Relaxed structures: Cs3RbAu2P2

Biaxial strain was applied to Cs3RbAu2P2 in the (001) plane. Positive strain is tensile. Indices refer to the conventional cell of the ordered crystal (Pm). The atoms and the rest of the lattice relaxed, so that the only stress is the imposed one.

Cs3RbAu2P2 (Pm), relaxed in r2SCAN-L (VASP):
{"group": "Pm", "cell": {"a": 6.53, "b": 6.619, "c": 6.667, "beta": 108.88}, "sites": [["Au", "2c", 0.4953, 0.2501, 0.8329], ["Cs", "1a", 0.0296, 0, 0.0133], ["Cs", "1a", 0.6804, 0, 0.3537], ["Cs", "1b", 0.9639, 0.5, 0.6604], ["P", "1a", 0.269, 0, 0.5973], ["P", "1b", 0.7119, 0.5, 0.0765], ["Rb", "1b", 0.3104, 0.5, 0.3261]]}

Cs3RbAu2P2 (Pm), relaxed in optB88-vdW (SIESTA):
{"group": "Pm", "cell": {"a": 6.489, "b": 6.499, "c": 6.649, "beta": 108.04}, "sites": [["Au", "2c", 0.4957, 0.2498, 0.8336], ["Cs", "1a", 0.0305, 0, 0.0131], ["Cs", "1a", 0.6783, 0, 0.3564], ["Cs", "1b", 0.9631, 0.5, 0.6614], ["P", "1a", 0.259, 0, 0.5898], ["P", "1b", 0.7225, 0.5, 0.0851], ["Rb", "1b", 0.311, 0.5, 0.3201]]}

Cs3RbAu2P2 (Pm), -3% biaxial strain in the (001) plane, relaxed in r2SCAN (our DFT code):
{"group": "Pm", "cell": {"a": 6.302, "b": 6.447, "c": 6.996, "beta": 108.82}, "sites": [["Au", "2c", 0.4971, 0.2492, 0.8332], ["Cs", "1a", 0.0459, 0, 0.0078], ["Cs", "1a", 0.6894, 0, 0.3375], ["Cs", "1b", 0.9485, 0.5, 0.667], ["P", "1a", 0.2808, 0, 0.5939], ["P", "1b", 0.6989, 0.5, 0.0786], ["Rb", "1b", 0.2981, 0.5, 0.342]]}

Cs3RbAu2P2 (Pm), -3% biaxial strain in the (001) plane, relaxed in PBEsol (our DFT code):
{"group": "Pm", "cell": {"a": 6.25, "b": 6.258, "c": 6.875, "beta": 108.19}, "sites": [["Au", "2c", 0.4972, 0.2486, 0.8336], ["Cs", "1a", 0.0441, 0, 0.0103], ["Cs", "1a", 0.6874, 0, 0.3406], ["Cs", "1b", 0.9499, 0.5, 0.6645], ["P", "1a", 0.2718, 0, 0.5913], ["P", "1b", 0.7073, 0.5, 0.0815], ["Rb", "1b", 0.3011, 0.5, 0.3378]]}

Cs3RbAu2P2 (Pm), -3% biaxial strain in the (001) plane, relaxed in r2SCAN+SOC (our DFT code):
{"group": "Pm", "cell": {"a": 6.3, "b": 6.458, "c": 6.99, "beta": 109.03}, "sites": [["Au", "2c", 0.4971, 0.2492, 0.8331], ["Cs", "1a", 0.0461, 0, 0.0072], ["Cs", "1a", 0.6898, 0, 0.337], ["Cs", "1b", 0.9483, 0.5, 0.6677], ["P", "1a", 0.2829, 0, 0.5947], ["P", "1b", 0.6967, 0.5, 0.0777], ["Rb", "1b", 0.2978, 0.5, 0.3426]]}

Cs3RbAu2P2 (Pm), -3% biaxial strain in the (001) plane, relaxed in r2SCAN-L (VASP):
{"group": "Pm", "cell": {"a": 6.325, "b": 6.42, "c": 6.916, "beta": 108.08}, "sites": [["Au", "2c", 0.4968, 0.2495, 0.8329], ["Cs", "1a", 0.0437, 0, 0.0112], ["Cs", "1a", 0.6863, 0, 0.3433], ["Cs", "1b", 0.9511, 0.5, 0.6637], ["P", "1a", 0.272, 0, 0.5921], ["P", "1b", 0.7082, 0.5, 0.081], ["Rb", "1b", 0.301, 0.5, 0.3361]]}

Cs3RbAu2P2 (Pm), -3% biaxial strain in the (001) plane, relaxed in optB88-vdW (SIESTA):
{"group": "Pm", "cell": {"a": 6.285, "b": 6.306, "c": 6.891, "beta": 107.22}, "sites": [["Au", "2c", 0.4973, 0.2494, 0.8338], ["Cs", "1a", 0.0443, 0, 0.0117], ["Cs", "1a", 0.6841, 0, 0.3475], ["Cs", "1b", 0.95, 0.5, 0.6631], ["P", "1a", 0.2623, 0, 0.5855], ["P", "1b", 0.7186, 0.5, 0.0892], ["Rb", "1b", 0.302, 0.5, 0.3286]]}

Cs3RbAu2P2 (Pm), -1.5% biaxial strain in the (001) plane, relaxed in r2SCAN (our DFT code):
{"group": "Pm", "cell": {"a": 6.399, "b": 6.547, "c": 6.872, "beta": 109.27}, "sites": [["Au", "2c", 0.4965, 0.2495, 0.833], ["Cs", "1a", 0.0397, 0, 0.0084], ["Cs", "1a", 0.6867, 0, 0.3415], ["Cs", "1b", 0.9541, 0.5, 0.6661], ["P", "1a", 0.2791, 0, 0.5957], ["P", "1b", 0.701, 0.5, 0.0772], ["Rb", "1b", 0.3021, 0.5, 0.3384]]}

Cs3RbAu2P2 (Pm), -1.5% biaxial strain in the (001) plane, relaxed in PBEsol (our DFT code):
{"group": "Pm", "cell": {"a": 6.347, "b": 6.355, "c": 6.753, "beta": 108.65}, "sites": [["Au", "2c", 0.4966, 0.2488, 0.8335], ["Cs", "1a", 0.0373, 0, 0.0109], ["Cs", "1a", 0.6848, 0, 0.345], ["Cs", "1b", 0.9561, 0.5, 0.6634], ["P", "1a", 0.2703, 0, 0.5929], ["P", "1b", 0.7091, 0.5, 0.0801], ["Rb", "1b", 0.305, 0.5, 0.3338]]}

Cs3RbAu2P2 (Pm), -1.5% biaxial strain in the (001) plane, relaxed in r2SCAN+SOC (our DFT code):
{"group": "Pm", "cell": {"a": 6.397, "b": 6.558, "c": 6.866, "beta": 109.47}, "sites": [["Au", "2c", 0.4965, 0.2495, 0.833], ["Cs", "1a", 0.0398, 0, 0.0078], ["Cs", "1a", 0.687, 0, 0.3411], ["Cs", "1b", 0.954, 0.5, 0.6667], ["P", "1a", 0.2811, 0, 0.5966], ["P", "1b", 0.6989, 0.5, 0.0762], ["Rb", "1b", 0.3019, 0.5, 0.3389]]}

Cs3RbAu2P2 (Pm), -1.5% biaxial strain in the (001) plane, relaxed in r2SCAN-L (VASP):
{"group": "Pm", "cell": {"a": 6.423, "b": 6.519, "c": 6.793, "beta": 108.51}, "sites": [["Au", "2c", 0.4962, 0.2498, 0.8329], ["Cs", "1a", 0.0372, 0, 0.0118], ["Cs", "1a", 0.6838, 0, 0.3478], ["Cs", "1b", 0.9568, 0.5, 0.6626], ["P", "1a", 0.2708, 0, 0.5939], ["P", "1b", 0.7098, 0.5, 0.0795], ["Rb", "1b", 0.305, 0.5, 0.3318]]}

Cs3RbAu2P2 (Pm), -1.5% biaxial strain in the (001) plane, relaxed in optB88-vdW (SIESTA):
{"group": "Pm", "cell": {"a": 6.383, "b": 6.404, "c": 6.772, "beta": 107.67}, "sites": [["Au", "2c", 0.4966, 0.2496, 0.8336], ["Cs", "1a", 0.0383, 0, 0.012], ["Cs", "1a", 0.6818, 0, 0.3511], ["Cs", "1b", 0.9557, 0.5, 0.6627], ["P", "1a", 0.2611, 0, 0.5868], ["P", "1b", 0.72, 0.5, 0.0879], ["Rb", "1b", 0.3058, 0.5, 0.3254]]}

Cs3RbAu2P2 (Pm), +1.5% biaxial strain in the (001) plane, relaxed in r2SCAN (our DFT code):
{"group": "Pm", "cell": {"a": 6.594, "b": 6.746, "c": 6.64, "beta": 110.03}, "sites": [["Au", "2c", 0.4951, 0.25, 0.8329], ["Cs", "1a", 0.0242, 0, 0.0117], ["Cs", "1a", 0.6787, 0, 0.3522], ["Cs", "1b", 0.9688, 0.5, 0.6619], ["P", "1a", 0.2746, 0, 0.6034], ["P", "1b", 0.7059, 0.5, 0.0701], ["Rb", "1b", 0.3134, 0.5, 0.3282]]}

Cs3RbAu2P2 (Pm), +1.5% biaxial strain in the (001) plane, relaxed in PBEsol (our DFT code):
{"group": "Pm", "cell": {"a": 6.527, "b": 6.548, "c": 6.54, "beta": 109.44}, "sites": [["Au", "2c", 0.8334, 0.2493, 0.4951], ["Cs", "1a", 0.0141, 0, 0.0214], ["Cs", "1a", 0.3564, 0, 0.6771], ["Cs", "1b", 0.6592, 0.5, 0.9711], ["P", "1a", 0.6006, 0, 0.2662], ["P", "1b", 0.0728, 0.5, 0.7136], ["Rb", "1b", 0.3232, 0.5, 0.3162]]}

Cs3RbAu2P2 (Pm), +1.5% biaxial strain in the (001) plane, relaxed in r2SCAN+SOC (our DFT code):
{"group": "Pm", "cell": {"a": 6.591, "b": 6.757, "c": 6.633, "beta": 110.22}, "sites": [["Au", "2c", 0.4951, 0.25, 0.8328], ["Cs", "1a", 0.024, 0, 0.0113], ["Cs", "1a", 0.6786, 0, 0.352], ["Cs", "1b", 0.9689, 0.5, 0.6623], ["P", "1a", 0.2762, 0, 0.6048], ["P", "1b", 0.7043, 0.5, 0.0687], ["Rb", "1b", 0.3136, 0.5, 0.3284]]}

Cs3RbAu2P2 (Pm), +1.5% biaxial strain in the (001) plane, relaxed in r2SCAN-L (VASP):
{"group": "Pm", "cell": {"a": 6.571, "b": 6.718, "c": 6.619, "beta": 109.23}, "sites": [["Au", "2c", 0.833, 0.2503, 0.4945], ["Cs", "1a", 0.015, 0, 0.023], ["Cs", "1a", 0.3583, 0, 0.6769], ["Cs", "1b", 0.6583, 0.5, 0.9701], ["P", "1a", 0.6016, 0, 0.2679], ["P", "1b", 0.0724, 0.5, 0.713], ["Rb", "1b", 0.3215, 0.5, 0.3159]]}

Cs3RbAu2P2 (Pm), +1.5% biaxial strain in the (001) plane, relaxed in optB88-vdW (SIESTA):
{"group": "Pm", "cell": {"a": 6.551, "b": 6.599, "c": 6.578, "beta": 108.45}, "sites": [["Au", "2c", 0.8336, 0.2501, 0.495], ["Cs", "1a", 0.0145, 0, 0.0237], ["Cs", "1a", 0.3607, 0, 0.6748], ["Cs", "1b", 0.6598, 0.5, 0.9694], ["P", "1a", 0.5937, 0, 0.2577], ["P", "1b", 0.0813, 0.5, 0.724], ["Rb", "1b", 0.316, 0.5, 0.3161]]}

Cs3RbAu2P2 (Pm), +3% biaxial strain in the (001) plane, relaxed in r2SCAN (our DFT code):
{"group": "Pm", "cell": {"a": 6.532, "b": 6.846, "c": 6.691, "beta": 110.35}, "sites": [["Au", "2c", 0.8328, 0.2502, 0.4942], ["Cs", "1a", 0.0151, 0, 0.0155], ["Cs", "1a", 0.3586, 0, 0.6729], ["Cs", "1b", 0.6581, 0.5, 0.9773], ["P", "1a", 0.6101, 0, 0.2717], ["P", "1b", 0.0635, 0.5, 0.7087], ["Rb", "1b", 0.322, 0.5, 0.3214]]}

Cs3RbAu2P2 (Pm), +3% biaxial strain in the (001) plane, relaxed in PBEsol (our DFT code):
{"group": "Pm", "cell": {"a": 6.424, "b": 6.645, "c": 6.637, "beta": 109.76}, "sites": [["Au", "2c", 0.8334, 0.2496, 0.4941], ["Cs", "1a", 0.0176, 0, 0.0127], ["Cs", "1a", 0.3634, 0, 0.6718], ["Cs", "1b", 0.6552, 0.5, 0.9795], ["P", "1a", 0.6075, 0, 0.2637], ["P", "1b", 0.066, 0.5, 0.7161], ["Rb", "1b", 0.3166, 0.5, 0.3238]]}

Cs3RbAu2P2 (Pm), +3% biaxial strain in the (001) plane, relaxed in r2SCAN+SOC (our DFT code):
{"group": "Pm", "cell": {"a": 6.523, "b": 6.857, "c": 6.689, "beta": 110.53}, "sites": [["Au", "2c", 0.8328, 0.2502, 0.4942], ["Cs", "1a", 0.0153, 0, 0.0149], ["Cs", "1a", 0.3588, 0, 0.6722], ["Cs", "1b", 0.658, 0.5, 0.9778], ["P", "1a", 0.6122, 0, 0.2728], ["P", "1b", 0.0616, 0.5, 0.7075], ["Rb", "1b", 0.3217, 0.5, 0.3221]]}

Cs3RbAu2P2 (Pm), +3% biaxial strain in the (001) plane, relaxed in r2SCAN-L (VASP):
{"group": "Pm", "cell": {"a": 6.474, "b": 6.817, "c": 6.717, "beta": 109.57}, "sites": [["Au", "2c", 0.833, 0.2505, 0.4935], ["Cs", "1a", 0.018, 0, 0.0154], ["Cs", "1a", 0.364, 0, 0.672], ["Cs", "1b", 0.655, 0.5, 0.9773], ["P", "1a", 0.6077, 0, 0.2662], ["P", "1b", 0.0663, 0.5, 0.7145], ["Rb", "1b", 0.3162, 0.5, 0.3233]]}

Cs3RbAu2P2 (Pm), +3% biaxial strain in the (001) plane, relaxed in optB88-vdW (SIESTA):
{"group": "Pm", "cell": {"a": 6.451, "b": 6.696, "c": 6.675, "beta": 108.83}, "sites": [["Au", "2c", 0.8335, 0.2503, 0.4942], ["Cs", "1a", 0.0175, 0, 0.0161], ["Cs", "1a", 0.3661, 0, 0.6702], ["Cs", "1b", 0.6566, 0.5, 0.9766], ["P", "1a", 0.5996, 0, 0.2559], ["P", "1b", 0.0755, 0.5, 0.726], ["Rb", "1b", 0.3109, 0.5, 0.3226]]}

Cs3RbAu2P2 (Pm), +3% biaxial strain in the (001) plane, other dimensions held, relaxed in r2SCAN (our DFT code):
{"group": "Pm", "cell": {"a": 6.691, "b": 6.846, "c": 6.778, "beta": 110.2}, "sites": [["Au", "2c", 0.4947, 0.2497, 0.8326], ["Cs", "1a", 0.0238, 0, 0.009], ["Cs", "1a", 0.6787, 0, 0.346], ["Cs", "1b", 0.9695, 0.5, 0.6645], ["P", "1a", 0.2816, 0, 0.6072], ["P", "1b", 0.6972, 0.5, 0.0649], ["Rb", "1b", 0.3157, 0.5, 0.3364]]}

Cs3RbAu2P2 (Pm), +3% biaxial strain in the (001) plane, other dimensions held, relaxed in PBEsol (our DFT code):
{"group": "Pm", "cell": {"a": 6.637, "b": 6.645, "c": 6.66, "beta": 109.6}, "sites": [["Au", "2c", 0.4946, 0.249, 0.8333], ["Cs", "1a", 0.0203, 0, 0.0122], ["Cs", "1a", 0.6766, 0, 0.3507], ["Cs", "1b", 0.9725, 0.5, 0.661], ["P", "1a", 0.2726, 0, 0.6048], ["P", "1b", 0.7054, 0.5, 0.0673], ["Rb", "1b", 0.3192, 0.5, 0.3306]]}

Cs3RbAu2P2 (Pm), +3% biaxial strain in the (001) plane, other dimensions held, relaxed in r2SCAN+SOC (our DFT code):
{"group": "Pm", "cell": {"a": 6.689, "b": 6.857, "c": 6.77, "beta": 110.39}, "sites": [["Au", "2c", 0.4947, 0.2497, 0.8325], ["Cs", "1a", 0.0237, 0, 0.0084], ["Cs", "1a", 0.6786, 0, 0.3455], ["Cs", "1b", 0.9696, 0.5, 0.6652], ["P", "1a", 0.2834, 0, 0.6083], ["P", "1b", 0.6952, 0.5, 0.0636], ["Rb", "1b", 0.3161, 0.5, 0.337]]}

Cs3RbAu2P2 (Pm), +3% biaxial strain in the (001) plane, other dimensions held, relaxed in r2SCAN-L (VASP):
{"group": "Pm", "cell": {"a": 6.701, "b": 6.817, "c": 6.717, "beta": 109.44}, "sites": [["Au", "2c", 0.8326, 0.2499, 0.4941], ["Cs", "1a", 0.0135, 0, 0.0225], ["Cs", "1a", 0.3535, 0, 0.6763], ["Cs", "1b", 0.6598, 0.5, 0.9709], ["P", "1a", 0.6054, 0, 0.2737], ["P", "1b", 0.0672, 0.5, 0.7053], ["Rb", "1b", 0.3287, 0.5, 0.3187]]}

Cs3RbAu2P2 (Pm), +3% biaxial strain in the (001) plane, other dimensions held, relaxed in optB88-vdW (SIESTA):
{"group": "Pm", "cell": {"a": 6.674, "b": 6.696, "c": 6.678, "beta": 108.59}, "sites": [["Au", "2c", 0.4948, 0.2498, 0.8333], ["Cs", "1a", 0.0227, 0, 0.0132], ["Cs", "1a", 0.6742, 0, 0.3568], ["Cs", "1b", 0.9705, 0.5, 0.6609], ["P", "1a", 0.2629, 0, 0.5977], ["P", "1b", 0.7175, 0.5, 0.0762], ["Rb", "1b", 0.3186, 0.5, 0.3216]]}
